Relaxed structures: CrCo2Ga

In CrCo2Ga, one Ga atom in 8 was replaced by Si, Zn or Ge. All runs used one cell of 32 atoms, in which the atoms and the lattice relaxed.

CrCo2Ga (Fm-3m), spin-polarized, relaxed in r2SCAN (our DFT code):
{"group": "Fm-3m", "cell": {"a": 5.673}, "sites": [["Co", "8c", 0.25, 0.25, 0.25], ["Cr", "4a", 0, 0, 0], ["Ga", "4b", 0, 0, 0.5]]}

CrCo2Ga (Fm-3m), spin-polarized, relaxed in BEEF-vdW (VASP):
{"group": "Fm-3m", "cell": {"a": 5.733}, "sites": [["Co", "8c", 0.25, 0.25, 0.25], ["Cr", "4a", 0, 0, 0], ["Ga", "4b", 0, 0, 0.5]]}

Si substituting for Ga in CrCo2Ga (Fm-3m), 1 in 8, spin-polarized, relaxed in r2SCAN (our DFT code):
{"group": "Fm-3m", "cell": {"a": 11.324}, "sites": [["Co", "32f", 0.122, 0.122, 0.378], ["Co", "32f", 0.1256, 0.1256, 0.1256], ["Cr", "8c", 0.25, 0.25, 0.25], ["Cr", "24e", 0, 0, 0.2491], ["Ga", "4a", 0, 0, 0], ["Ga", "24d", 0, 0.25, 0.25], ["Si", "4b", 0, 0, 0.5]]}

Si substituting for Ga in CrCo2Ga (Fm-3m), 1 in 8, spin-polarized, relaxed in PBEsol (our DFT code):
{"group": "Fm-3m", "cell": {"a": 11.267}, "sites": [["Co", "32f", 0.1216, 0.1216, 0.3784], ["Co", "32f", 0.1258, 0.1258, 0.1258], ["Cr", "8c", 0.25, 0.25, 0.25], ["Cr", "24e", 0, 0, 0.2485], ["Ga", "4a", 0, 0, 0], ["Ga", "24d", 0, 0.25, 0.25], ["Si", "4b", 0, 0, 0.5]]}

Si substituting for Ga in CrCo2Ga (Fm-3m), 1 in 8, spin-polarized, relaxed in BEEF-vdW (VASP):
{"group": "Fm-3m", "cell": {"a": 11.441}, "sites": [["Co", "32f", 0.1216, 0.1216, 0.3784], ["Co", "32f", 0.1257, 0.1257, 0.1257], ["Cr", "8c", 0.25, 0.25, 0.25], ["Cr", "24e", 0, 0, 0.2488], ["Ga", "4a", 0, 0, 0], ["Ga", "24d", 0, 0.25, 0.25], ["Si", "4b", 0, 0, 0.5]]}

Zn substituting for Ga in CrCo2Ga (Fm-3m), 1 in 8, spin-polarized, relaxed in r2SCAN (our DFT code):
{"group": "Fm-3m", "cell": {"a": 11.34}, "sites": [["Co", "32f", 0.1246, 0.1246, 0.1246], ["Co", "32f", 0.1255, 0.1255, 0.3745], ["Cr", "8c", 0.25, 0.25, 0.25], ["Cr", "24e", 0, 0, 0.2512], ["Ga", "4a", 0, 0, 0], ["Ga", "24d", 0, 0.25, 0.25], ["Zn", "4b", 0, 0, 0.5]]}

Zn substituting for Ga in CrCo2Ga (Fm-3m), 1 in 8, spin-polarized, relaxed in PBEsol (our DFT code):
{"group": "Fm-3m", "cell": {"a": 11.276}, "sites": [["Co", "32f", 0.1245, 0.1245, 0.1245], ["Co", "32f", 0.1257, 0.1257, 0.3743], ["Cr", "8c", 0.25, 0.25, 0.25], ["Cr", "24e", 0, 0, 0.2517], ["Ga", "4a", 0, 0, 0], ["Ga", "24d", 0, 0.25, 0.25], ["Zn", "4b", 0, 0, 0.5]]}

Zn substituting for Ga in CrCo2Ga (Fm-3m), 1 in 8, spin-polarized, relaxed in BEEF-vdW (VASP):
{"group": "Fm-3m", "cell": {"a": 11.459}, "sites": [["Co", "32f", 0.1245, 0.1245, 0.1245], ["Co", "32f", 0.1257, 0.1257, 0.3743], ["Cr", "8c", 0.25, 0.25, 0.25], ["Cr", "24e", 0, 0, 0.2514], ["Ga", "4a", 0, 0, 0], ["Ga", "24d", 0, 0.25, 0.25], ["Zn", "4b", 0, 0, 0.5]]}

Ge substituting for Ga in CrCo2Ga (Fm-3m), 1 in 8, spin-polarized, relaxed in r2SCAN (our DFT code):
{"group": "Fm-3m", "cell": {"a": 11.349}, "sites": [["Co", "32f", 0.1239, 0.1239, 0.3761], ["Co", "32f", 0.1254, 0.1254, 0.1254], ["Cr", "8c", 0.25, 0.25, 0.25], ["Cr", "24e", 0, 0, 0.2484], ["Ga", "4a", 0, 0, 0], ["Ga", "24d", 0, 0.25, 0.25], ["Ge", "4b", 0, 0, 0.5]]}

Ge substituting for Ga in CrCo2Ga (Fm-3m), 1 in 8, spin-polarized, relaxed in PBEsol (our DFT code):
{"group": "Fm-3m", "cell": {"a": 11.289}, "sites": [["Co", "32f", 0.1238, 0.1238, 0.3762], ["Co", "32f", 0.1255, 0.1255, 0.1255], ["Cr", "8c", 0.25, 0.25, 0.25], ["Cr", "24e", 0, 0, 0.2482], ["Ga", "4a", 0, 0, 0], ["Ga", "24d", 0, 0.25, 0.25], ["Ge", "4b", 0, 0, 0.5]]}

Ge substituting for Ga in CrCo2Ga (Fm-3m), 1 in 8, spin-polarized, relaxed in BEEF-vdW (VASP):
{"group": "Fm-3m", "cell": {"a": 11.468}, "sites": [["Co", "32f", 0.1239, 0.1239, 0.3761], ["Co", "32f", 0.1255, 0.1255, 0.1255], ["Cr", "8c", 0.25, 0.25, 0.25], ["Cr", "24e", 0, 0, 0.2484], ["Ga", "4a", 0, 0, 0], ["Ga", "24d", 0, 0.25, 0.25], ["Ge", "4b", 0, 0, 0.5]]}
